Relaxed structures: Sn3Ge3Si2

In Sn3Ge3Si2, every Si atom was replaced by C or Pb. Each began in the structure of Sn3Ge3Si2, and the atoms and the lattice relaxed within its symmetry.

Sn3Ge3Si2 (R3m), relaxed in SOGGA11 (VASP):
{"group": "R3m", "cell": {"a": 4.152, "c": 41.956}, "sites": [["Ge", "3a", 0, 0, 0.1843], ["Ge", "3a", 0, 0, 0.6902], ["Ge", "3a", 0, 0, 0.7492], ["Si", "3a", 0, 0, 0.0082], ["Si", "3a", 0, 0, 0.4315], ["Sn", "3a", 0, 0, 0.2467], ["Sn", "3a", 0, 0, 0.4936], ["Sn", "3a", 0, 0, 0.9464]]}

Sn3Ge3Si2 (R3m), relaxed in HSE06 (our DFT code):
{"group": "R3m", "cell": {"a": 4.199, "c": 41.627}, "sites": [["Ge", "3a", 0, 0, 0.2508], ["Ge", "3a", 0, 0, 0.3104], ["Ge", "3a", 0, 0, 0.815], ["Si", "3a", 0, 0, 0.567], ["Si", "3a", 0, 0, 0.9941], ["Sn", "3a", 0, 0, 0.0562], ["Sn", "3a", 0, 0, 0.5044], ["Sn", "3a", 0, 0, 0.7521]]}

Sn3Ge3C2 (R3m), unstable to distortion according to a learned potential, relaxed in r2SCAN (our DFT code):
{"group": "R3m", "cell": {"a": 3.207, "c": 52.364}, "sites": [["C", "3a", 0, 0, 0.0172], ["C", "3a", 0, 0, 0.4229], ["Ge", "3a", 0, 0, 0.1877], ["Ge", "3a", 0, 0, 0.6962], ["Ge", "3a", 0, 0, 0.7439], ["Sn", "3a", 0, 0, 0.242], ["Sn", "3a", 0, 0, 0.4659], ["Sn", "3a", 0, 0, 0.9742]]}

Sn3Ge3C2 (R3m), unstable to distortion according to a learned potential, relaxed in PBEsol (our DFT code):
{"group": "R3m", "cell": {"a": 3.2, "c": 51.138}, "sites": [["C", "3a", 0, 0, 0.0163], ["C", "3a", 0, 0, 0.4234], ["Ge", "3a", 0, 0, 0.1875], ["Ge", "3a", 0, 0, 0.6954], ["Ge", "3a", 0, 0, 0.7444], ["Sn", "3a", 0, 0, 0.2431], ["Sn", "3a", 0, 0, 0.4677], ["Sn", "3a", 0, 0, 0.9722]]}

Sn3Ge3C2 (R3m), unstable to distortion according to a learned potential, relaxed in HSE06 (our DFT code):
{"group": "R3m", "cell": {"a": 3.202, "c": 51.445}, "sites": [["C", "3a", 0, 0, 0.5768], ["C", "3a", 0, 0, 0.9839], ["Ge", "3a", 0, 0, 0.256], ["Ge", "3a", 0, 0, 0.3046], ["Ge", "3a", 0, 0, 0.8118], ["Sn", "3a", 0, 0, 0.0274], ["Sn", "3a", 0, 0, 0.5332], ["Sn", "3a", 0, 0, 0.7563]]}

Sn3Ge3Pb2 (R3m), relaxed in SOGGA11 (VASP):
{"group": "R3m", "cell": {"a": 4.469, "c": 44.173}, "sites": [["Ge", "3a", 0, 0, 0.1863], ["Ge", "3a", 0, 0, 0.6917], ["Ge", "3a", 0, 0, 0.747], ["Pb", "3a", 0, 0, 0.0042], ["Pb", "3a", 0, 0, 0.4349], ["Sn", "3a", 0, 0, 0.2465], ["Sn", "3a", 0, 0, 0.5014], ["Sn", "3a", 0, 0, 0.9381]]}

Sn3Ge3Pb2 (R3m), relaxed in HSE06 (our DFT code):
{"group": "R3m", "cell": {"a": 4.487, "c": 43.882}, "sites": [["Ge", "3a", 0, 0, 0.1868], ["Ge", "3a", 0, 0, 0.6911], ["Ge", "3a", 0, 0, 0.7473], ["Pb", "3a", 0, 0, 0.0038], ["Pb", "3a", 0, 0, 0.4347], ["Sn", "3a", 0, 0, 0.2475], ["Sn", "3a", 0, 0, 0.5013], ["Sn", "3a", 0, 0, 0.9376]]}
